Relaxed structures: TiSn3S4Se4

Biaxial strain was applied to TiSn3S4Se4 in the (010) plane. Positive strain is tensile. Indices refer to the conventional cell of the ordered crystal (C2/m). On the hexagonal axes of the simpler crystal in which S and Se aren't told apart, (010) is of the type {11-20}. The atoms and the rest of the lattice relaxed, so that the only stress is the imposed one.

TiSn3S4Se4 (C2/m), relaxed in LDA (SIESTA):
{"group": "C2/m", "cell": {"a": 12.427, "b": 7.361, "c": 7.354, "beta": 123.96}, "sites": [["S", "4i", 0.2331, 0, 0.2326], ["S", "4i", 0.2495, 0.5, 0.2471], ["Se", "8j", 0.0114, 0.2583, 0.2493], ["Sn", "2c", 0, 0, 0.5], ["Sn", "4e", 0.25, 0.25, 0], ["Ti", "2a", 0, 0, 0]]}

TiSn3S4Se4 (C2/m), +1% biaxial strain in the (010) plane, relaxed in r2SCAN (VASP):
{"group": "C2/m", "cell": {"a": 12.858, "b": 7.436, "c": 7.585, "beta": 124.55}, "sites": [["S", "4i", 0.2319, 0, 0.221], ["S", "4i", 0.2444, 0, 0.7578], ["Se", "8j", 0.0048, 0.2516, 0.246], ["Sn", "2c", 0, 0, 0.5], ["Sn", "4e", 0.25, 0.25, 0], ["Ti", "2a", 0, 0, 0]]}

TiSn3S4Se4 (C2/m), +1% biaxial strain in the (010) plane, relaxed in PBEsol (VASP):
{"group": "C2/m", "cell": {"a": 12.67, "b": 7.344, "c": 7.489, "beta": 124.16}, "sites": [["S", "4i", 0.2317, 0, 0.2255], ["S", "4i", 0.2468, 0, 0.7555], ["Se", "8j", 0.0073, 0.2556, 0.246], ["Sn", "2c", 0, 0, 0.5], ["Sn", "4e", 0.25, 0.25, 0], ["Ti", "2a", 0, 0, 0]]}

TiSn3S4Se4 (C2/m), +1% biaxial strain in the (010) plane, relaxed in LDA (SIESTA):
{"group": "C2/m", "cell": {"a": 12.553, "b": 7.302, "c": 7.429, "beta": 123.97}, "sites": [["S", "4i", 0.2316, 0, 0.2299], ["S", "4i", 0.2491, 0, 0.7527], ["Se", "8j", 0.0097, 0.2589, 0.2475], ["Sn", "2c", 0, 0, 0.5], ["Sn", "4e", 0.25, 0.25, 0], ["Ti", "2a", 0, 0, 0]]}

TiSn3S4Se4 (C2/m), +2% biaxial strain in the (010) plane, relaxed in r2SCAN (VASP):
{"group": "C2/m", "cell": {"a": 12.985, "b": 7.399, "c": 7.66, "beta": 124.55}, "sites": [["S", "4i", 0.2306, 0, 0.2182], ["S", "4i", 0.2432, 0, 0.7581], ["Se", "8j", 0.0034, 0.2517, 0.2446], ["Sn", "2c", 0, 0, 0.5], ["Sn", "4e", 0.25, 0.25, 0], ["Ti", "2a", 0, 0, 0]]}

TiSn3S4Se4 (C2/m), +2% biaxial strain in the (010) plane, relaxed in PBEsol (VASP):
{"group": "C2/m", "cell": {"a": 12.796, "b": 7.294, "c": 7.563, "beta": 124.16}, "sites": [["S", "4i", 0.2302, 0, 0.2228], ["S", "4i", 0.2456, 0, 0.7557], ["Se", "8j", 0.0058, 0.2559, 0.2444], ["Sn", "2c", 0, 0, 0.5], ["Sn", "4e", 0.25, 0.25, 0], ["Ti", "2a", 0, 0, 0]]}

TiSn3S4Se4 (C2/m), +2% biaxial strain in the (010) plane, relaxed in LDA (SIESTA):
{"group": "C2/m", "cell": {"a": 12.678, "b": 7.248, "c": 7.503, "beta": 123.97}, "sites": [["S", "4i", 0.2301, 0, 0.2271], ["S", "4i", 0.2478, 0, 0.7526], ["Se", "8j", 0.0081, 0.2594, 0.2458], ["Sn", "2c", 0, 0, 0.5], ["Sn", "4e", 0.25, 0.25, 0], ["Ti", "2a", 0, 0, 0]]}

TiSn3S4Se4 (C2/m), +3% biaxial strain in the (010) plane, relaxed in r2SCAN (VASP):
{"group": "C2/m", "cell": {"a": 13.113, "b": 7.363, "c": 7.736, "beta": 124.55}, "sites": [["S", "4i", 0.2293, 0, 0.2154], ["S", "4i", 0.2421, 0, 0.7587], ["Se", "8j", 0.002, 0.2517, 0.2432], ["Sn", "2c", 0, 0, 0.5], ["Sn", "4e", 0.25, 0.25, 0], ["Ti", "2a", 0, 0, 0]]}

TiSn3S4Se4 (C2/m), +3% biaxial strain in the (010) plane, relaxed in PBEsol (VASP):
{"group": "C2/m", "cell": {"a": 12.921, "b": 7.244, "c": 7.637, "beta": 124.16}, "sites": [["S", "4i", 0.2288, 0, 0.22], ["S", "4i", 0.2447, 0, 0.7562], ["Se", "8j", 0.0043, 0.2562, 0.2429], ["Sn", "2c", 0, 0, 0.5], ["Sn", "4e", 0.25, 0.25, 0], ["Ti", "2a", 0, 0, 0]]}

TiSn3S4Se4 (C2/m), +3% biaxial strain in the (010) plane, relaxed in LDA (SIESTA):
{"group": "C2/m", "cell": {"a": 12.802, "b": 7.199, "c": 7.576, "beta": 123.97}, "sites": [["S", "4i", 0.2286, 0, 0.2243], ["S", "4i", 0.2467, 0, 0.7529], ["Se", "8j", 0.0066, 0.2597, 0.2441], ["Sn", "2c", 0, 0, 0.5], ["Sn", "4e", 0.25, 0.25, 0], ["Ti", "2a", 0, 0, 0]]}

TiSn3S4Se4 (C2/m), +3% biaxial strain in the (010) plane, other dimensions held, relaxed in r2SCAN (VASP):
{"group": "C2/m", "cell": {"a": 13.113, "b": 7.475, "c": 7.736, "beta": 124.55}, "sites": [["S", "4i", 0.229, 0, 0.214], ["S", "4i", 0.2421, 0, 0.7599], ["Se", "8j", 0.0019, 0.2491, 0.2432], ["Sn", "2c", 0, 0, 0.5], ["Sn", "4e", 0.25, 0.25, 0], ["Ti", "2a", 0, 0, 0]]}

TiSn3S4Se4 (C2/m), +3% biaxial strain in the (010) plane, other dimensions held, relaxed in PBEsol (VASP):
{"group": "C2/m", "cell": {"a": 12.921, "b": 7.395, "c": 7.637, "beta": 124.16}, "sites": [["S", "4i", 0.2284, 0, 0.2179], ["S", "4i", 0.2443, 0, 0.7581], ["Se", "8j", 0.004, 0.2523, 0.2428], ["Sn", "2c", 0, 0, 0.5], ["Sn", "4e", 0.25, 0.25, 0], ["Ti", "2a", 0, 0, 0]]}

TiSn3S4Se4 (C2/m), +3% biaxial strain in the (010) plane, other dimensions held, relaxed in LDA (SIESTA):
{"group": "C2/m", "cell": {"a": 12.802, "b": 7.36, "c": 7.576, "beta": 123.97}, "sites": [["S", "4i", 0.2283, 0, 0.222], ["S", "4i", 0.2466, 0, 0.7552], ["Se", "8j", 0.0065, 0.2555, 0.2442], ["Sn", "2c", 0, 0, 0.5], ["Sn", "4e", 0.25, 0.25, 0], ["Ti", "2a", 0, 0, 0]]}
